Crystal record: MgTi2CrO6 (P1)

The starting structure is that of MgMnTi2O6 (R3), with Mn replaced by Cr.

Method
VASP relaxed the atoms and the lattice in PBE+U, with PBE PAW potentials (O, Mg, Ti_pv, Cr_pv), a 520 eV cutoff, Gaussian smearing of 0.05 eV, U = 3.7 eV on Cr d and 5×4×3 k-points along the computed cell's own vectors. r2SCAN was run once at that geometry, with no U, from the same starting spins. Its potential for Cr has the 3p shell in the core. The spins are collinear and spin–orbit coupling is left out, so no moment has an orbital part. An atom's moment is the part within a sphere round it, so the atoms' moments needn't add up to the cell's. In a test, such moments on V to Ni lay typically 0.2 to 0.4 μB from measured ordered moments. In a test, a search of spin orders like the one below ended with antiparallel spins for three in four known antiferromagnets, and with parallel ones for seven in eight ferromagnets.

Computing times, on virtual CPUs of a shared Intel Xeon server
Method | k-points | Work | Runs | Total CPU time
PBE+U (VASP) | 5×4×3 | 1 cell of 20 atoms, relaxed | 18 | 8.9 h
r2SCAN (VASP) | 5×4×3 | 1 cell of 20 atoms, fixed geometry | 1 | 33 min
A total includes any relaxation, mostly from another method's geometry, and further runs for band edges, spin states, other properties or references, whose cells and meshes can differ.

The PBE+U formation energy is against the pure elements, each relaxed by the same method but with no U on Cr. It includes the fitted corrections of Wang et al. (2021) that the Materials Project uses: −0.687 eV for each O and −1.999 eV for each Cr. In a test on known compounds, such values lay typically 0.05 eV per atom from measured enthalpies, and over 0.18 in one case of ten. It doesn't show whether the crystal is stable against other compounds.

Structure
The crystal is triclinic (P1). Its 20-atom cell in JSON:
{"lattice_angstrom": [[2.6163, -4.4779, 0.1049], [-2.6208, -1.3841, -4.7537], [5.0346, 2.982, -4.7081]], "species": ["O", "O", "O", "O", "O", "O", "O", "O", "O", "O", "O", "O", "Mg", "Mg", "Ti", "Ti", "Ti", "Ti", "Cr", "Cr"], "fractional": [[0.3657, 0.158, 0.5923], [0.8363, 0.3492, 0.3976], [0.8199, 0.9749, 0.7491], [0.6149, 0.8555, 0.4125], [0.167, 0.6546, 0.6087], [0.189, 0.0224, 0.2446], [0.8657, 0.658, 0.0923], [0.3363, 0.8492, 0.8976], [0.3199, 0.4749, 0.2491], [0.1149, 0.3555, 0.9125], [0.667, 0.1546, 0.1087], [0.689, 0.5224, 0.7446], [0.0057, 0.2915, 0.6472], [0.5057, 0.7915, 0.1472], [0.0019, 0.2904, 0.147], [0.0003, 0.7123, 0.8565], [0.5019, 0.7904, 0.647], [0.5003, 0.2123, 0.3565], [0.9993, 0.7075, 0.3527], [0.4993, 0.2075, 0.8527]]}

Spin moments in μB, in the same order of atoms:
PBE+U: 0.01 −0.01 0.00 −0.01 −0.02 −0.02 −0.01 0.01 0.00 0.01 0.02 0.02 0.00 0.00 −0.04 −0.06 0.04 0.06 3.65 −3.65
r2SCAN: 0.01 −0.01 0.00 −0.01 −0.02 −0.02 −0.01 0.01 0.00 0.01 0.02 0.02 0.00 0.00 −0.05 −0.11 0.05 0.11 3.55 −3.55

Results
Property | Method and value
Net spin moment of the 20-atom cell | PBE+U gives 0.00 μB, r2SCAN gives 0.00 μB
Formation energy | PBE+U gives −3.119 eV/atom
Volume | PBE+U gives 10.82 Å³ per atom

In PBE+U the state given has antiparallel spins that cancel, and a gap at the computed k-points. Its spins started with sizes of 4 μB on Cr. The cell was doubled to hold this order. The crystal was first relaxed from a start with parallel spins, and two other patterns of signs were then tried at that geometry. The lower lay 47 meV per atom of Cr below the first state, so it was relaxed in its turn and is the one given. The first had parallel spins, with a net moment of 8.00 μB for this cell. An order that wasn't tried may lie lower. The relaxation kept the symmetry of the atoms and their starting spins. Any distortions of under 0.02 Å were then averaged out. The crystal started in the space group R3 and ended in P1. That change may belong to this one state at 0 K, and need not be seen in a sample.